Monoclinic NiPd2Sn4 from first principles

NiPd2Sn4 was derived from Ni3Sn4 (C2/m) by replacing 66.7% of the Ni by Pd in an ordered pattern.

The geometry is from r2SCAN (our DFT code, 500 eV cutoff) under symmetry constraints. Single-point runs followed with the hybrid HISS (our DFT code). Values from PBEsol (our DFT code) and the machine-learned potential MACE-MPA-0 follow a separate relaxation.

Computing times, on virtual CPUs of a shared AMD EPYC server
Method | k-points | One run
r2SCAN (our DFT code) | 9×9×7 | 2.4 min on 4 CPUs
r2SCAN (VASP) | 9×9×7 | not given
PBEsol (our DFT code) | 9×9×7 | 2.7 min on 4 CPUs
r2SCAN+rVV10 (our DFT code) | 9×9×7 | 2.5 min on 2 CPUs
HSE06 (our DFT code) | 7×7×6 | 4.4 min on 12 CPUs
HISS (our DFT code) | 7×7×6 | 5.6 min on 12 CPUs
MACE-MPA-0 | n/a | under 1 s on 1 CPU
One run is the wall time to compute the 7-atom cell from scratch, at fixed geometry with those k-points, plus any analysis of its bands, orbitals and charges, which differs between methods.

The properties listed below are for a state with no moment on Ni. HISS tends to make a metal's bands too wide and its moments too large, so a GGA is often nearer to measurement. HISS is a doubly range-separated hybrid on PBE, with exact exchange only at middle range. The density of states is a broadened average over interpolated bands, and can be 20% or more from the value at the Fermi level itself.

Property | Method and value
Formation energy (eV/atom) | r2SCAN gives −0.333, PBEsol gives −0.428, MACE-MPA-0 gives −0.384
Volume per atom (Å³) | r2SCAN gives 19.71, PBEsol gives 19.35, MACE-MPA-0 gives 20.31
Bulk modulus (GPa) | MACE-MPA-0 gives 89
Density of states at E_F (states/eV per atom) | r2SCAN gives 0.36, PBEsol gives 0.37, HISS gives 0.28

It has no band gap in r2SCAN. It has none in HSE06 or HISS either.

At 0 K, MACE-MPA-0 finds no imaginary vibration in a supercell of 56 atoms.

The crystal is monoclinic (Cm). Its primitive cell in extended XYZ format, in Å:
7
Lattice="-5.7362 -2.6439 -2.0823 -5.7343 -2.6433 2.0884 -0.9584 5.3261 -0.0003" pbc="T T T"
Pd -0.009 0.03 0
Pd -9.596 -0.582 0.005
Ni -2.805 0.591 0.001
Sn -9.617 -3.34 0.005
Sn -2.792 3.449 0.001
Sn -6.914 -1.323 0.003
Sn -5.553 1.291 0.002